Relaxed structures: SrSnF4

In SrSnF4, one F atom in 16 (next to 3 Sn and 1 Sr) was replaced by H, O or S. All runs used one cell of 24 atoms, in which the atoms and the lattice relaxed.

H substituting for F (next to 3 Sn and 1 Sr) in SrSnF4 (R-3m), 1 in 16, relaxed in PBEsol (Quantum ESPRESSO):
{"group": "R3m", "cell": {"a": 8.139, "c": 20.107}, "sites": [["F", "3a", 0, 0, 0.3766], ["F", "3a", 0, 0, 0.6315], ["F", "3a", 0, 0, 0.8745], ["F", "9b", 0.0077, 0.5039, 0.8762], ["F", "9b", 0.0117, 0.5058, 0.123], ["F", "9b", 0.1696, 0.3392, 0.9571], ["F", "9b", 0.172, 0.3439, 0.7071], ["H", "3a", 0, 0, 0.1349], ["Sn", "3a", 0, 0, 0.4946], ["Sn", "9b", 0.1734, 0.3469, 0.8339], ["Sr", "3a", 0, 0, 0.9945], ["Sr", "9b", 0.1681, 0.3362, 0.3339]]}

O substituting for F (next to 3 Sn and 1 Sr) in SrSnF4 (R-3m), 1 in 16, spin-polarized, relaxed in PBEsol (Quantum ESPRESSO):
{"group": "R3m", "cell": {"a": 8.122, "c": 19.919}, "sites": [["F", "3a", 0, 0, 0.3758], ["F", "3a", 0, 0, 0.631], ["F", "3a", 0, 0, 0.873], ["F", "9b", 0.0045, 0.5022, 0.8757], ["F", "9b", 0.0114, 0.5057, 0.1239], ["F", "9b", 0.1709, 0.3419, 0.9559], ["F", "9b", 0.1712, 0.3423, 0.7076], ["O", "3a", 0, 0, 0.1384], ["Sn", "3a", 0, 0, 0.4953], ["Sn", "9b", 0.1796, 0.3593, 0.8329], ["Sr", "3a", 0, 0, 0.9949], ["Sr", "9b", 0.1681, 0.3363, 0.3344]]}

S substituting for F (next to 3 Sn and 1 Sr) in SrSnF4 (R-3m), 1 in 16, spin-polarized, relaxed in PBEsol (Quantum ESPRESSO):
{"group": "R3m", "cell": {"a": 8.376, "c": 19.841}, "sites": [["F", "3a", 0, 0, 0.1238], ["F", "3a", 0, 0, 0.3749], ["F", "3a", 0, 0, 0.6371], ["F", "9b", 0.0259, 0.5129, 0.8771], ["F", "9b", 0.0352, 0.5176, 0.1235], ["F", "9b", 0.1684, 0.3369, 0.9582], ["F", "9b", 0.1705, 0.3409, 0.7082], ["S", "3a", 0, 0, 0.8511], ["Sn", "3a", 0, 0, 0.4912], ["Sn", "9b", 0.178, 0.356, 0.8374], ["Sr", "3a", 0, 0, 0.0009], ["Sr", "9b", 0.1704, 0.3408, 0.3359]]}
